Relaxed structures: VO2

Superlattices of VO2 and HfO2 were built with (001) interfaces. Each has n planes of V and then n of Hf, and n was varied. Each stands free: its atoms and lattice relaxed, so the two kinds of layer share one in-plane lattice. The two pure crystals are given unstrained, in the same structure.

HfVO4 (Cmmm), 1 + 1 superlattice, spin-polarized, relaxed in PBEsol (GPAW):
{"group": "Cmmm", "cell": {"a": 6.56, "b": 6.617, "c": 3.094}, "sites": [["Hf", "2a", 0, 0, 0], ["O", "4h", 0.2077, 0, 0.5], ["O", "4i", 0, 0.3163, 0], ["V", "2c", 0, 0.5, 0.5]]}

HfVO4 (P-421m), 2 + 2 superlattice, spin-polarized, relaxed in PBEsol (GPAW):
{"group": "P-42_1m", "cell": {"a": 4.684, "c": 6.091}, "sites": [["Hf", "2c", 0, 0.5, 0.1278], ["O", "4e", 0.1906, 0.6906, 0.8595], ["O", "4e", 0.2031, 0.7031, 0.3946], ["V", "2c", 0, 0.5, 0.6139]]}
